Trigonal NaLiFe4O6 from first principles

This crystal was built from NaTi2O3 (P-3m1) by making a 1 + 1 superlattice of Na and Li (0001) planes (on the ordered crystal's own axes), then replacing Ti by Fe.

Method
PBE: plane-wave DFT (VASP), gave the structure
MACE-MPA-0: machine-learned potential, relaxed for itself
r2SCAN: meta-GGA DFT (GPAW), at the PBE geometry

Computing times, on virtual CPUs of a shared server
Method | k-points | One run
PBE (VASP) | 12×12×2 | not given
r2SCAN (GPAW) | 12×12×2 | 15 min on 8 CPUs
MACE-MPA-0 | n/a | under 1 s on 1 CPU
One run is the wall time to compute the 12-atom cell from scratch, at fixed geometry with those k-points, plus any analysis of its bands, orbitals and charges, which differs between methods.

A machine-learned potential finds that this structure, once disturbed, distorts and gains at least 22 meV per atom. The density of states is a broadened average over interpolated bands, and can be 20% or more from the value at the Fermi level itself. PBE often misses the gap of magnetic compounds like this one. The spins were started parallel, and another order may lie lower.

Structure
{"space_group": "P-3m1 (No. 164)", "abc_angstrom": [3.036, 3.036, 15.252], "angles": [90, 90, 120], "sites": [["O", "2d", 0.3333, 0.6667, 0.0857], ["O", "2d", 0.6667, 0.3333, 0.3943], ["O", "2c", 0, 0, 0.2401], ["Li", "1a", 0, 0, 0], ["Na", "1b", 0, 0, 0.5], ["Fe", "2d", 0.6667, 0.3333, 0.1554], ["Fe", "2d", 0.3333, 0.6667, 0.3249]]}

Properties
Property | Method and value
Formation energy (eV/atom) | PBE gives −1.284
Spin moment per atom (μB) | PBE gives 1.50, r2SCAN gives 1.50
Volume per atom (Å³) | PBE gives 10.15, MACE-MPA-0 gives 10.67
Bulk modulus (GPa) | MACE-MPA-0 gives 130
Density of states within 0.4 eV of E_F (states/eV per atom) | PBE gives 0.59, r2SCAN gives 0.39

It has no band gap in PBE, and the states at the Fermi level are mainly Fe d.

Stability
At 0 K, MACE-MPA-0 finds no imaginary vibration in a supercell of 48 atoms.